Crystal record: FePdNi2 (R3m)

The starting structure is that of Ni3Fe (R-3m), with 1/3 of the Ni replaced by Pd in one ordered arrangement.

The geometry is from r2SCAN (VASP, 450 eV cutoff) under symmetry constraints. Single-point runs followed with AM05 (Quantum ESPRESSO). Values from PBEsol (VASP) and the machine-learned potential MACE-MPA-0 follow a separate relaxation.

Computing times, on virtual CPUs of a shared AMD EPYC server
Method | k-points | One run
r2SCAN (VASP) | 15×15×15 | not given
PBEsol (VASP) | 15×15×15 | not given
AM05 (Quantum ESPRESSO) | 15×15×15 | 4 min on 12 CPUs
r2SCAN+rVV10 (VASP) | 15×15×15 | not given
MACE-MPA-0 | n/a | under 1 s on 1 CPU
One run is the wall time to compute the 4-atom cell from scratch, at fixed geometry with those k-points, plus any analysis of its bands, orbitals and charges, which differs between methods.

r2SCAN tends to overstate a metal's moments. The Fermi velocity is from interpolated bands, which at times puts it 10 to 20% too low. The density of states is a broadened average over interpolated bands, and can be 20% or more from the value at the Fermi level itself. Bulk FePdNi2 was computed with parallel spins. At its relaxed geometry under PBEsol, the lower of two antiparallel starts ends within 15 meV per magnetic atom, so the true order is left open.

data_FePdNi2
_symmetry_space_group_name_H-M 'R3m'
_symmetry_Int_Tables_number 160
_cell_length_a 2.607
_cell_length_b 2.607
_cell_length_c 24.922
_cell_angle_alpha 90
_cell_angle_beta 90
_cell_angle_gamma 120
loop_
_atom_site_label
_atom_site_fract_x
_atom_site_fract_y
_atom_site_fract_z
Fe1 0 0 0.9959
Ni1 0 0 0.2496
Ni2 0 0 0.5044
Pd1 0 0 0.7502

At 0 K, MACE-MPA-0 finds no imaginary vibration in a supercell of 64 atoms. In r2SCAN it is unstable against its elements.

Property | r2SCAN | PBEsol | MACE-MPA-0 | AM05
Formation energy (eV/atom) | 0.041 | 0.060 | 0.057 | n/a
Spin moment per atom (μB) | 1.20 | 1.05 | n/a | 1.09
Volume per atom (Å³) | 12.22 | 11.85 | 12.56 | n/a
Bulk modulus (GPa) | n/a | n/a | 184 | n/a
Density of states at E_F (states/eV per atom) | 0.96 | 1.21 | n/a | 1.27
Mean Fermi velocity (10⁵ m/s) | 3.3 | 2.6 | n/a | 2.5

It has no band gap in r2SCAN.